Crystal record: SbVBi2I2 (P-6m2)

This crystal was modelled from SbTaAs2Cl2 (P-6m2; itself made from NbSe2 by substitution) by replacing As by Bi, then replacing Cl by I, then replacing Ta by V.

PBE+D3(BJ): plane-wave DFT (GPAW), gave the structure
LAK: meta-GGA DFT (VASP), at the PBE+D3(BJ) geometry
LDA: plane-wave DFT (VASP), at the PBE+D3(BJ) geometry

Computing times, on virtual CPUs of a shared server
Method | k-points | One run
PBE+D3(BJ) (GPAW) | 12×12×3 | 2.4 min on 4 CPUs
LDA (VASP) | 12×12×3 | not given
LAK (VASP) | 12×12×3 | not given
One run is the wall time to compute the 6-atom cell from scratch, at fixed geometry with those k-points, plus any analysis of its bands, orbitals and charges, which differs between methods.

A machine-learned potential finds that this structure, once disturbed, distorts and gains at least 145 meV per atom. The density of states is a broadened average over interpolated bands, and can be 20% or more from the value at the Fermi level itself. The formation energy's elemental references include the I2 molecule. The spins were started parallel, and another order may lie lower.

The crystal is hexagonal (P-6m2). Its primitive cell in POSCAR format:
SbVBi2I2
1.0
3.7066 0 0
-1.8533 3.21 0
0 0 14.3716
I Bi Sb V
2 2 1 1
Direct
0.3333 0.6667 0.8344
0.3333 0.6667 0.1656
0.6667 0.3333 0.3672
0.6667 0.3333 0.6328
0 0 0
0 0 0.5

Formation energy (eV/atom): PBE+D3(BJ) gives 0.094
Spin moment per atom (μB): PBE+D3(BJ) gives 0.41, LAK gives 0.52, LDA gives 0.32
Volume per atom (Å³): PBE+D3(BJ) gives 28.50
Density of states at E_F (states/eV per atom): PBE+D3(BJ) gives 0.83, LAK gives 0.49, LDA gives 0.98

It has no band gap in PBE+D3(BJ), and the states at the Fermi level are mainly V d and Bi p.

In PBE+D3(BJ) it is unstable against its elements.